B5N2PAs2 (Cm)

The starting structure is that of BAs (F-43m), with 2/5 of the As replaced by N and 1/5 of the As replaced by P in one ordered arrangement.

How was it computed?
Our DFT code relaxed the cell in r2SCAN, with our DFT code's soft PAW datasets, plane waves to 500 eV, Gaussian smearing of 0.02 eV. That geometry also served for the hybrid HSE06 (VASP). A copy was also relaxed with PBEsol (our DFT code).

Computing times, on virtual CPUs of a shared AMD EPYC server
Method | k-points | One run
r2SCAN (our DFT code) | 8×8×8 | 2.3 min on 1 CPU
PBEsol (our DFT code) | 8×8×8 | 91 s on 1 CPU
TASK (VASP) | 8×8×8 | not given
r2SCAN+SOC (our DFT code) | 8×8×8 | 2.4 min on 2 CPUs
HSE06 (VASP) | 5×5×5 | not given
HISS+SOC (our DFT code) | 5×5×5 | 4.4 min on 8 CPUs
One run is the wall time to compute the 10-atom cell from scratch, at fixed geometry with those k-points, plus any analysis of its bands, orbitals and charges, which differs between methods. Semilocal runs correct the energies, forces and stresses of HISS+SOC (our DFT code) for a coarse k-mesh, and a single run's time leaves them out.

The formation energy's elemental references include orthorhombic P.

Where are the atoms?
The crystal is monoclinic (Cm). Its primitive cell in extended XYZ format, in Å:
10
Lattice="0 -3.0662 0 -5.0045 1.5331 0.0181 -1.3416 1.5331 -6.5038" pbc="T T T"
B -1.533 -1.533 -3.141
B -5.71 1.533 -5.235
B -4.147 1.533 -1.62
B -3.42 0 -4.411
B -1.97 0 -0.117
N -3.992 1.533 -5.168
N -1.848 0 -3.991
P -2.312 -1.533 -1.277
As -6.313 0 -6.332
As -4.573 0 -2.749

What is known of its stability?
At 0 K, r2SCAN finds no imaginary vibration at the zone centre, though the machine-learned potential PET-OMat-S finds it unstable against strain.

What does the calculation predict?
Method | Band gap (eV) | Formation energy (eV/atom) | Volume per atom (Å³) | Harmonic-mean electron mass (m_e)
r2SCAN | 0.85 | −0.097 | 9.99 | 0.467
HSE06 | 1.43 | n/a | n/a | n/a
PBEsol | 0.43 | −0.109 | 9.86 | 0.488

In r2SCAN the gap is indirect; the valence edge is mainly B p and As p. Local-orbital LDA in the program CP2K disagrees on the formation energy, giving −0.234 eV/atom. The hybrid HISS+SOC in our DFT code disagrees on the band gap, giving 1.79 eV. The cohesive energies that follow leave out zero-point motion and spin-orbit coupling. Auxiliary-field quantum Monte Carlo (AFQMC, in our DFT code with VASP) gives a cohesive energy of 5.06 ± 0.06 eV/atom at the r2SCAN geometry, while PBEsol gives 5.59, r2SCAN gives 5.04, Hartree-Fock gives 2.99 and the RPA on Hartree-Fock's orbitals gives 4.65.